Relaxed structures: CoAl2

The outermost plane of Al on both faces of a (001) film of CoAl2 was replaced by Ti, Ga or Ru. The film has 6 atoms in its cell. They relaxed, at the in-plane lattice that an earlier step gave it.

A (001) film of CoAl2, about 8 Å thick, relaxed in PBEsol (VASP) (doubtful):
6
Lattice="3.0109 0 0 0 3.0109 0 0 0 19.6909" pbc="T T F"
Al 0 0 6.487
Co 1.505 1.505 7.747
Al 0 0 9.032
Al 1.505 1.505 10.658
Co 0 0 11.944
Al 1.505 1.505 13.204

A (001) film of CoAl2, about 8 Å thick, relaxed in PBE (our DFT code) (doubtful):
6
Lattice="3.0109 0 0 0 3.0109 0 0 0 19.6909" pbc="T T F"
Al 0 0 6.418
Co 1.505 1.505 7.698
Al 0 0 9.007
Al 1.505 1.505 10.683
Co 0 0 11.993
Al 1.505 1.505 13.273

A (001) film of CoAl2, about 8 Å thick, with Ti for the outermost Al, spin-polarized, relaxed in PBEsol (VASP):
6
Lattice="3.0109 0 0 0 3.0109 0 0 0 19.715" pbc="T T F"
Ti 0 0 6.292
Co 1.505 1.505 7.765
Al 0 0 9.008
Al 1.505 1.505 10.707
Co 0 0 11.95
Ti 1.505 1.505 13.423

A (001) film of CoAl2, about 8 Å thick, with Ga for the outermost Al, spin-polarized, relaxed in PBEsol (VASP):
6
Lattice="3.0109 0 0 0 3.0109 0 0 0 19.715" pbc="T T F"
Ga 0 0 6.402
Co 1.505 1.505 7.782
Al 0 0 9.023
Al 1.505 1.505 10.692
Co 0 0 11.933
Ga 1.505 1.505 13.313

A (001) film of CoAl2, about 8 Å thick, with Ru for the outermost Al, spin-polarized, relaxed in PBEsol (VASP):
6
Lattice="3.0109 0 0 0 3.0109 0 0 0 19.715" pbc="T T F"
Ru 0 0 6.47
Co 1.505 1.505 7.788
Al 0 0 9.007
Al 1.505 1.505 10.708
Co 0 0 11.927
Ru 1.505 1.505 13.245

A (001) film of CoAl2, about 8 Å thick, with Ru for the outermost Al, spin-polarized, relaxed in PBE (our DFT code):
6
Lattice="3.0109 0 0 0 3.0109 0 0 0 19.715" pbc="T T F"
Ru 0 0 6.358
Co 1.505 1.505 7.77
Al 0 0 8.992
Al 1.505 1.505 10.723
Co 0 0 11.945
Ru 1.505 1.505 13.357
